Relaxed structures: NbSSe

In NbSSe, one Se atom in 8 was replaced by Cl or I. All runs used one cell of 24 atoms, in which the atoms and the lattice relaxed.

Cl substituting for Se in NbSSe (P-6m2), 1 in 8, relaxed in PBE+D3(BJ) (VASP):
{"group": "P3m1", "cell": {"a": 6.699, "c": 12.268}, "sites": [["Cl", "1a", 0, 0, 0.8727], ["Nb", "1a", 0, 0, 0.5006], ["Nb", "1b", "1/3", "2/3", 0.0003], ["Nb", "3d", 0.3489, 0.1744, 0.0005], ["Nb", "3d", 0.5006, 0.0012, 0.4993], ["S", "1b", "1/3", "2/3", 0.3737], ["S", "1b", "1/3", "2/3", 0.6248], ["S", "3d", 0.3324, 0.1662, 0.3733], ["S", "3d", 0.3336, 0.1668, 0.6258], ["Se", "1a", 0, 0, 0.1328], ["Se", "3d", 0.0002, 0.5001, 0.1406], ["Se", "3d", 0.0017, 0.5008, 0.8589]]}

I substituting for Se in NbSSe (P-6m2), 1 in 8, relaxed in PBE+D3(BJ) (VASP):
{"group": "P3m1", "cell": {"a": 6.749, "c": 12.374}, "sites": [["I", "1a", 0, 0, 0.8504], ["Nb", "1a", 0, 0, 0.4973], ["Nb", "1b", "1/3", "2/3", 0.0058], ["Nb", "3d", 0.0075, 0.5038, 0.4975], ["Nb", "3d", 0.3532, 0.1766, 0.0052], ["S", "1b", "1/3", "2/3", 0.3707], ["S", "1b", "1/3", "2/3", 0.6248], ["S", "3d", 0.335, 0.1675, 0.3739], ["S", "3d", 0.3355, 0.1678, 0.6208], ["Se", "1a", 0, 0, 0.1317], ["Se", "3d", 0.0019, 0.5009, 0.8651], ["Se", "3d", 0.0019, 0.501, 0.1439]]}
